Crystal record: NiZnGeO4 (Cmcm)

The starting structure is a calculated one from the Alexandria database (agm005059029).

Method
We optimised the atoms and lattice with plane-wave r2SCAN in our DFT code, keeping the symmetry. For comparison we relaxed it with PBEsol (our DFT code) and the machine-learned potential PET-OMat-S.

Computing times, on virtual CPUs of a shared AMD EPYC server
Method | k-points | One run
r2SCAN (our DFT code) | 6×6×4 | 1.9 min on 1 CPU
r2SCAN (VASP) | 6×6×4 | not given
PBEsol (our DFT code) | 6×6×4 | 48 s on 1 CPU
MS2 (VASP) | 6×6×4 | not given
OFR2 (VASP) | 6×6×4 | not given
r2SCAN+SOC (VASP) | 6×6×4 | not given
HSE06 (our DFT code) | 3×3×2 | 99 s on 1 CPU
DD-RSH-CAM (our DFT code) | 3×3×3 | 2.8 min on 2 CPUs
HSE06 (VASP) | 3×3×3 | not given
PET-OMat-S | n/a | under 1 s on 1 CPU
PBEsol+DMFT (w2dynamics) | 8×8×6 | not given
One run is the wall time to compute the 14-atom cell from scratch, at fixed geometry with those k-points, plus any analysis of its bands, orbitals and charges, which differs between methods. One run of DD-RSH-CAM (our DFT code) leaves out the run for its permittivity. Semilocal runs correct the energies, forces and stresses of HSE06 (our DFT code) for a coarse k-mesh, and a single run's time leaves them out. DMFT's k-points and times are for primitive cells, which can have fewer atoms, and one run covers its bands and all the iterations of its loop.

r2SCAN often misses the gap of magnetic compounds like this one. Bulk NiZnGeO4 was computed with parallel spins. At its relaxed geometry under PBEsol, the lower of two antiparallel starts ends about 25 meV per magnetic atom lower, so the moment, gap and stability given are not the ground state's.

Structure
The crystal is orthorhombic (Cmcm). Its primitive cell in POSCAR format:
NiZnGeO4
1.0
2.7943 -4.3797 0
2.7943 4.3797 0
0 0 6.1452
O Ni Zn Ge
8 2 2 2
Direct
0.7687 0.2313 0.0208
0.2313 0.7687 0.9792
0.2313 0.7687 0.5208
0.7687 0.2313 0.4792
0.7242 0.7556 0.75
0.2758 0.2444 0.25
0.7556 0.7242 0.25
0.2444 0.2758 0.75
0 0 0.5
0 0 0
0.6634 0.3366 0.75
0.3366 0.6634 0.25
0.3477 0.6523 0.75
0.6523 0.3477 0.25

Zn has 4 O at 1.90 to 2.06 Å; Ni has 6 O at 2.03 to 2.12 Å; Ge has 4 O at 1.74 to 1.80 Å.

Properties
Formation energy (eV/atom): r2SCAN gives −1.556, PBEsol gives −1.291
Bulk modulus (GPa): PBEsol gives 158, PET-OMat-S gives 136
Shear modulus (GPa): PBEsol gives 55, PET-OMat-S gives 55

Stability
At 0 K, PBEsol finds no imaginary vibration at the zone centre.